Relaxed structures: AgInTe2

In AgInTe2, one Te atom in 16 was replaced by As, Sb or Bi. All runs used one cell of 32 atoms, in which the atoms and the lattice relaxed.

As substituting for Te in AgInTe2 (I-42d), 1 in 16, relaxed in r2SCAN (doubtful: the k-mesh, or the interpolation on it, may be too coarse):
32
Lattice="6.501 -6.4943 0.0063 6.501 6.4943 0.0063 -6.4886 0 12.7199" pbc="T T T"
In 3.25 -3.234 0.042
Ag 0.012 -0.006 0.01
Ag 6.502 -0.007 0.028
In 3.262 3.235 0.017
Te 4.914 -4.871 1.625
Te 1.607 -1.605 1.634
Te 8.094 -1.65 1.625
Te 4.866 1.589 1.624
In 9.766 -0.028 3.217
Ag 6.457 3.257 3.186
Ag 6.602 -3.367 3.288
In 3.102 0.136 3.332
Te 4.874 -1.637 4.718
As 1.63 1.716 4.774
Te 8.131 1.653 4.78
Te 4.887 4.857 4.836
In 0.158 0.136 6.216
In 6.496 -0.028 6.344
Ag 3.159 3.127 6.266
Ag 3.304 -3.238 6.368
Te 1.652 -1.605 7.914
Te -1.606 1.589 7.924
Te 4.846 1.623 7.929
Te 1.666 4.845 7.93
In 0.01 -3.234 9.506
Ag -3.242 -0.007 9.52
Ag 3.248 -0.006 9.538
In -0.002 3.235 9.531
Te 1.634 -4.887 11.119
Te -1.614 -1.602 11.134
Te 4.887 -1.596 11.14
Te 1.638 1.607 11.155

As substituting for Te in AgInTe2 (I-42d), 1 in 16, relaxed in PBEsol (doubtful: the k-mesh, or the interpolation on it, may be too coarse):
32
Lattice="6.4259 -6.4158 0.0056 6.4259 6.4158 0.0056 -6.4149 0 12.6146" pbc="T T T"
In 3.208 -3.199 0.039
Ag 0.013 -0.009 0.01
Ag 6.427 -0.012 0.025
In 3.23 3.194 0.02
Te 4.888 -4.817 1.608
Te 1.561 -1.584 1.624
Te 7.968 -1.633 1.609
Te 4.847 1.565 1.614
Ag 6.505 -3.31 3.245
In 9.653 -0.032 3.189
Ag 6.389 3.215 3.16
In 3.063 0.145 3.309
Te 4.809 -1.649 4.676
Te 8.036 1.663 4.74
As 1.611 1.753 4.734
Te 4.838 4.767 4.797
In 0.158 0.145 6.159
Ag 3.142 3.106 6.229
Ag 3.258 -3.201 6.313
In 6.42 -0.032 6.29
Te 1.66 -1.584 7.844
Te -1.626 1.565 7.854
Te 4.759 1.599 7.866
Te 1.679 4.783 7.865
In 0.013 -3.199 9.429
Ag -3.206 -0.012 9.443
In -0.009 3.194 9.448
Ag 3.208 -0.009 9.458
Te 1.618 -4.864 11.031
Te -1.597 -1.554 11.041
Te 4.829 -1.543 11.047
Te 1.614 1.552 11.057

As substituting for Te in AgInTe2 (I-42d), 1 in 16, relaxed in HSE06:
32
Lattice="6.4823 -6.4922 -0.0146 6.4823 6.4922 -0.0146 -6.5109 0 12.8082" pbc="T T T"
In 3.253 -3.228 0.04
Ag 0.008 -0.004 0.004
Ag 6.479 0.002 0.005
In 3.247 3.232 0.002
Te 4.898 -4.877 1.63
Te 1.611 -1.609 1.631
Te 8.083 -1.649 1.6
Te 4.83 1.583 1.616
In 9.73 -0.023 3.202
Ag 6.437 3.251 3.175
Ag 6.571 -3.331 3.285
In 3.085 0.131 3.334
Te 4.839 -1.632 4.739
Te 8.092 1.631 4.779
As 1.61 1.699 4.794
Te 4.863 4.86 4.835
In 0.134 0.131 6.254
Ag 3.131 3.161 6.288
Ag 3.265 -3.241 6.398
In 6.454 -0.023 6.356
Te 4.803 1.615 7.943
Te 1.609 -1.609 7.957
Te -1.611 1.583 7.972
Te 1.619 4.843 7.973
In -0.034 -3.228 9.548
Ag -3.26 0.002 9.582
Ag 3.212 -0.004 9.584
In -0.027 3.232 9.586
Te 1.583 -4.876 11.164
Te -1.646 -1.617 11.198
Te 4.837 -1.62 11.183
Te 1.608 1.616 11.217

Sb substituting for Te in AgInTe2 (I-42d), 1 in 16, spin-polarized, relaxed in r2SCAN (doubtful: the k-mesh, or the interpolation on it, may be too coarse):
32
Lattice="6.5264 -6.5248 -0.03 6.5264 6.5248 -0.03 -6.5852 0 12.8272" pbc="T T T"
In 3.283 -3.278 -0.001
In 3.286 3.236 -0.014
Ag 6.53 6.482 -0.002
Te 8.162 -1.624 1.535
Te 4.938 -4.916 1.607
Te 1.632 -1.668 1.604
Te 4.918 1.581 1.56
Ag 6.488 3.254 3.15
Ag 6.515 -3.198 3.157
In 9.791 -0.011 3.181
In 3.155 0.093 3.227
Te 4.837 -1.647 4.758
Te 8.136 1.637 4.761
Sb 1.61 1.812 4.791
Te 4.909 4.878 4.795
In 6.482 -0.011 6.342
Ag 3.258 -3.271 6.403
In 0.064 0.093 6.356
Ag 3.23 3.327 6.396
Te 4.807 1.609 7.946
Te 1.587 -1.668 7.979
Te -1.699 1.581 8.023
Te 1.584 4.901 8.018
In -0.064 -3.278 9.584
Ag 3.215 -0.043 9.555
In -0.067 3.236 9.597
Ag -3.329 0.006 9.655
Te 1.548 -4.925 11.214
Te -1.683 -1.636 11.205
Te 4.843 -1.632 11.175
Te 1.612 1.6 11.166
Ag -0.037 0.006 12.755

Sb substituting for Te in AgInTe2 (I-42d), 1 in 16, spin-polarized, relaxed in PBEsol (doubtful: the k-mesh, or the interpolation on it, may be too coarse):
32
Lattice="6.4585 -6.4351 -0.0131 6.4585 6.4351 -0.0131 -6.4839 0 12.6968" pbc="T T T"
In 3.261 3.193 0.008
In 9.684 3.198 -0.014
Ag 6.464 6.394 0.014
Te 4.902 -4.847 1.586
Te 1.587 -1.629 1.602
Te 8.038 -1.607 1.551
Te 4.915 1.56 1.566
Ag 6.432 -3.183 3.134
Ag 6.433 3.213 3.144
In 9.696 -0.02 3.179
In 3.131 0.108 3.227
Te 4.796 -1.656 4.72
Te 8.064 1.655 4.74
Sb 1.605 1.844 4.753
Te 4.872 4.779 4.773
Ag 3.236 -3.222 6.349
In 6.431 -0.02 6.301
In 0.079 0.108 6.28
Ag 3.236 3.252 6.359
Te 1.623 -1.629 7.904
Te -1.705 1.56 7.94
Te 4.766 1.588 7.908
Te 1.631 4.828 7.942
In -0.015 -3.237 9.507
Ag 3.205 -0.041 9.479
In -0.05 3.193 9.498
Ag -3.271 -0.008 9.558
Te 1.578 -4.892 11.13
Te -1.637 -1.582 11.102
Te 4.822 -1.566 11.088
Te 1.607 1.544 11.06
Ag -0.003 -0.008 12.645

Sb substituting for Te in AgInTe2 (I-42d), 1 in 16, spin-polarized, relaxed in HSE06:
32
Lattice="6.5206 -6.5548 -0.0469 6.5206 6.5548 -0.0469 -6.6123 0 12.8482" pbc="T T T"
In 3.305 -3.286 0.014
Ag 6.531 6.518 -0.032
Te 8.191 -1.63 1.509
Te 4.89 1.579 1.541
Te 4.95 -4.944 1.626
Te 1.645 -1.675 1.599
Ag 6.496 -3.14 3.124
Ag 6.484 3.259 3.118
In 9.778 -0.002 3.162
In 3.173 0.064 3.217
Te 8.116 1.625 4.742
Te 4.814 -1.646 4.768
Sb 1.596 1.777 4.789
Te 4.899 4.909 4.763
In 6.455 -0.002 6.321
Ag 3.228 -3.296 6.412
In 0.018 0.064 6.361
Ag 3.216 3.415 6.407
Te 4.762 1.611 7.905
Te 1.547 -1.675 7.979
Te -1.699 1.579 8.036
Te 1.521 4.924 8.021
In -0.114 -3.286 9.564
Ag 3.181 -0.036 9.562
In -0.088 3.238 9.616
Ag -3.354 0.004 9.663
Te 1.503 -4.931 11.185
Te -1.71 -1.663 11.213
Te 4.81 -1.664 11.166
Te 1.597 1.624 11.194
Ag -0.067 0.004 12.762
In -3.332 3.238 12.81

Bi substituting for Te in AgInTe2 (I-42d), 1 in 16, spin-polarized, relaxed in r2SCAN (doubtful: the k-mesh, or the interpolation on it, may be too coarse):
32
Lattice="6.5551 -6.5512 -0.0421 6.5551 6.5512 -0.0421 -6.6378 0 12.8131" pbc="T T T"
In 3.305 -3.302 -0.006
Ag 6.582 6.473 -0.021
Te 8.241 -1.641 1.502
Te 4.954 1.55 1.531
Te 4.964 -4.97 1.584
Te 1.658 -1.693 1.603
Ag 6.384 -3.051 3.004
Ag 6.519 3.238 3.101
In 9.832 -0.01 3.168
In 3.152 0.111 3.215
Te 8.163 1.631 4.736
Te 4.969 4.913 4.746
Te 4.802 -1.638 4.769
Bi 1.608 1.977 4.779
In 6.494 -0.01 6.305
In 0.063 0.111 6.342
Ag 3.251 -3.313 6.414
Ag 3.386 3.5 6.511
Te 4.807 1.581 7.931
Te 1.558 -1.693 7.954
Te -1.738 1.55 8.027
Te 1.53 4.91 8.013
Ag 3.188 -0.078 9.536
In -0.09 -3.302 9.563
In -0.109 3.213 9.586
Ag -3.385 -0.02 9.658
Te 4.844 -1.661 11.143
Te 1.607 1.599 11.138
Te 1.525 -4.952 11.19
Te -1.711 -1.664 11.185
Ag -0.038 -0.02 12.712
In -3.314 3.213 12.784

Bi substituting for Te in AgInTe2 (I-42d), 1 in 16, spin-polarized, relaxed in PBEsol (doubtful: the k-mesh, or the interpolation on it, may be too coarse):
32
Lattice="6.4584 -6.4559 -0.0224 6.4584 6.4559 -0.0224 -6.5019 0 12.7454" pbc="T T T"
In 3.273 3.175 -0.003
In 9.697 3.191 -0.034
Ag 6.472 6.382 0.002
Te 8.066 -1.607 1.521
Te 4.913 -4.891 1.576
Te 1.598 -1.663 1.596
Te 4.928 1.541 1.551
Ag 6.317 -3.061 3.036
Ag 6.439 3.202 3.127
In 9.696 -0.018 3.18
In 3.106 0.117 3.204
Te 8.057 1.645 4.743
Te 4.749 -1.65 4.752
Bi 1.598 1.978 4.766
Te 4.906 4.806 4.757
In 6.417 -0.018 6.306
In 0.091 0.117 6.327
Ag 3.216 -3.254 6.381
Ag 3.338 3.395 6.472
Te 1.599 -1.663 7.935
Te 4.742 1.565 7.933
Te -1.732 1.541 7.98
Te 1.589 4.849 7.988
In -0.042 -3.265 9.543
Ag 3.183 -0.074 9.507
In -0.077 3.175 9.534
Ag -3.295 -0.013 9.615
Te -1.653 -1.603 11.138
Te 4.806 -1.596 11.116
Te 1.605 1.538 11.082
Te 1.548 -4.918 11.172
Ag -0.011 -0.013 12.662

Bi substituting for Te in AgInTe2 (I-42d), 1 in 16, spin-polarized, relaxed in HSE06:
32
Lattice="6.5428 -6.5404 -0.0419 6.5428 6.5404 -0.0419 -6.6245 0 12.8858" pbc="T T T"
In 3.292 -3.292 -0.006
Ag 6.565 6.475 -0.025
Te 8.235 -1.636 1.51
Te 4.928 1.553 1.543
Te 4.936 -4.958 1.593
Te 1.661 -1.681 1.608
Ag 6.373 -3.043 3.006
Ag 6.512 3.237 3.121
In 9.809 -0.01 3.185
In 3.166 0.089 3.236
Te 4.812 -1.634 4.799
Te 8.148 1.618 4.764
Bi 1.605 1.93 4.806
Te 4.941 4.906 4.771
In 6.487 -0.01 6.344
Ag 3.241 -3.304 6.449
In 0.044 0.089 6.376
Ag 3.38 3.497 6.564
Te 1.549 -1.681 8.004
Te 4.817 1.582 7.977
Te -1.718 1.553 8.069
Te 1.518 4.904 8.06
In -0.082 -3.292 9.618
Ag 3.188 -0.065 9.596
In -0.104 3.209 9.642
Ag -3.367 -0.017 9.706
Te 1.529 -4.934 11.247
Te -1.707 -1.675 11.249
Te 4.836 -1.67 11.207
Te 1.6 1.607 11.209
Ag -0.047 -0.017 12.792
In -3.31 3.209 12.856
